Relaxed structures: Mg2Pd4In3

Films of Mg2Pd4In3 with (11-20) faces were cut to different thicknesses. Each has the bulk's composition, and bare surfaces. Indices refer to the conventional cell of the ordered crystal (P-3m1). The in-plane lattice was held at the bulk's, and all atoms relaxed.

The (11-20) surface of Mg2Pd4In3 (P-3m1), 4.5 Å film, relaxed in r2SCAN:
18
Lattice="8.6851 0 0 0 7.9154 0 0 0 15.273" pbc="T T F"
In 5.01 1.716 6.23
In 3.675 6.2 6.23
Mg 1.783 1.106 6.411
In 0 3.958 6.388
Mg 6.902 6.81 6.411
Pd 7.694 1.462 6.722
Pd 2.913 3.602 6.744
Pd 5.772 4.314 6.744
Pd 0.991 6.453 6.722
Pd 5.772 0.356 8.529
Pd 2.913 7.559 8.529
Pd 0.991 2.495 8.551
Pd 7.694 5.42 8.551
In 0 0 8.885
Mg 6.902 2.852 8.862
Mg 1.783 5.064 8.862
In 3.675 2.242 9.043
In 5.01 5.673 9.043

The (11-20) surface of Mg2Pd4In3 (P-3m1), 4.5 Å film, relaxed in PBEsol:
18
Lattice="8.628 0 0 0 7.874 0 0 0 15.273" pbc="T T F"
In 4.958 1.71 6.236
In 3.67 6.164 6.236
Mg 1.762 1.099 6.389
In 0 3.937 6.395
Mg 6.866 6.775 6.389
Pd 7.629 1.469 6.735
Pd 0.999 6.405 6.735
Pd 2.888 3.601 6.761
Pd 5.74 4.273 6.761
Pd 5.74 0.336 8.512
Pd 0.999 2.468 8.538
Pd 7.629 5.406 8.538
Pd 2.888 7.538 8.512
In 0 0 8.878
Mg 6.866 2.838 8.884
Mg 1.762 5.036 8.884
In 3.67 2.227 9.037
In 4.958 5.647 9.037

The (11-20) surface of Mg2Pd4In3 (P-3m1), 6.8 Å film, relaxed in r2SCAN:
27
Lattice="8.6851 0 0 0 7.9154 0 0 0 17.546" pbc="T T F"
In 4.997 1.502 6.144
In 3.689 6.413 6.144
Mg 1.825 1.19 6.508
In 0 3.958 6.456
Mg 6.86 6.726 6.508
Pd 7.698 1.439 6.721
Pd 2.856 3.783 6.658
Pd 5.829 4.133 6.658
Pd 0.987 6.476 6.721
In 0 0 8.773
Pd 5.769 0.29 8.773
In 3.76 2.367 8.773
Pd 0.973 2.572 8.773
Mg 6.816 2.796 8.773
Mg 1.869 5.119 8.773
Pd 7.712 5.343 8.773
In 4.925 5.548 8.773
Pd 2.916 7.625 8.773
Pd 7.698 1.439 10.825
Pd 0.987 6.476 10.825
Pd 2.856 3.783 10.888
Pd 5.829 4.133 10.888
Mg 1.825 1.19 11.038
Mg 6.86 6.726 11.038
In 0 3.958 11.09
In 4.997 1.502 11.402
In 3.689 6.413 11.402

The (11-20) surface of Mg2Pd4In3 (P-3m1), 6.8 Å film, relaxed in PBEsol:
27
Lattice="8.628 0 0 0 7.874 0 0 0 17.546" pbc="T T F"
In 4.947 1.531 6.163
In 3.681 6.343 6.163
Mg 1.792 1.164 6.5
In 0 3.937 6.454
Mg 6.836 6.71 6.5
Pd 2.844 3.728 6.641
Pd 5.784 4.146 6.641
Pd 7.628 1.45 6.743
Pd 1 6.424 6.743
In 0 0 8.773
Pd 5.729 0.31 8.773
In 3.705 2.337 8.773
Pd 0.942 2.558 8.773
Mg 6.74 2.816 8.773
Mg 1.888 5.058 8.773
Pd 7.686 5.316 8.773
In 4.923 5.537 8.773
Pd 2.899 7.564 8.773
Pd 7.628 1.45 10.803
Pd 1 6.424 10.803
Pd 2.844 3.728 10.905
Pd 5.784 4.146 10.905
Mg 1.792 1.164 11.046
Mg 6.836 6.71 11.046
In 0 3.937 11.092
In 4.947 1.531 11.383
In 3.681 6.343 11.383

The (11-20) surface of Mg2Pd4In3 (P-3m1), 9.1 Å film, relaxed in r2SCAN:
36
Lattice="8.6851 0 0 0 7.9154 0 0 0 19.8191" pbc="T T F"
In 5.086 1.318 6.092
In 3.599 6.597 6.092
In 0 3.958 6.44
Mg 1.804 1.249 6.508
Mg 6.881 6.667 6.508
Pd 7.734 1.415 6.722
Pd 5.904 3.867 6.72
Pd 2.781 4.049 6.72
Pd 0.951 6.5 6.722
In 3.753 2.438 8.623
In 4.932 5.477 8.623
In 0 0 8.804
Pd 5.78 0.249 8.829
Pd 0.975 2.607 8.773
Pd 7.71 5.309 8.773
Pd 2.905 7.667 8.829
Mg 6.868 2.722 8.87
Mg 1.817 5.193 8.87
Mg 1.817 1.236 10.949
Mg 6.868 6.68 10.949
Pd 7.71 1.351 11.046
Pd 2.905 3.709 10.99
In 0 3.958 11.015
Pd 5.78 4.206 10.99
Pd 0.975 6.565 11.046
In 4.932 1.519 11.196
In 3.753 6.396 11.196
Pd 2.781 0.091 13.099
Pd 0.951 2.542 13.097
Pd 7.734 5.373 13.097
Pd 5.904 7.824 13.099
Mg 6.881 2.709 13.311
Mg 1.804 5.207 13.311
In 0 0 13.379
In 3.599 2.64 13.727
In 5.086 5.276 13.727

The (11-20) surface of Mg2Pd4In3 (P-3m1), 9.1 Å film, relaxed in PBEsol:
36
Lattice="8.628 0 0 0 7.874 0 0 0 19.8191" pbc="T T F"
In 5.024 1.341 6.107
In 3.604 6.533 6.107
Mg 1.784 1.233 6.507
In 0 3.937 6.453
Mg 6.844 6.641 6.507
Pd 5.857 3.877 6.721
Pd 2.771 3.997 6.721
Pd 7.66 1.423 6.751
Pd 0.968 6.451 6.751
In 3.72 2.423 8.641
In 4.908 5.451 8.641
In 0 0 8.807
Pd 5.738 0.26 8.806
Pd 0.958 2.59 8.779
Pd 7.67 5.284 8.779
Pd 2.89 7.614 8.806
Mg 6.805 2.729 8.885
Mg 1.823 5.145 8.885
Mg 1.823 1.208 10.934
Mg 6.805 6.666 10.934
Pd 7.67 1.347 11.04
Pd 2.89 3.677 11.013
In 0 3.937 11.012
Pd 5.738 4.197 11.013
Pd 0.958 6.527 11.04
In 4.908 1.514 11.178
In 3.72 6.36 11.178
Pd 2.771 0.06 13.098
Pd 0.968 2.514 13.068
Pd 7.66 5.36 13.068
Pd 5.857 7.814 13.098
Mg 6.844 2.704 13.312
Mg 1.784 5.17 13.312
In 0 0 13.366
In 3.604 2.596 13.712
In 5.024 5.278 13.712
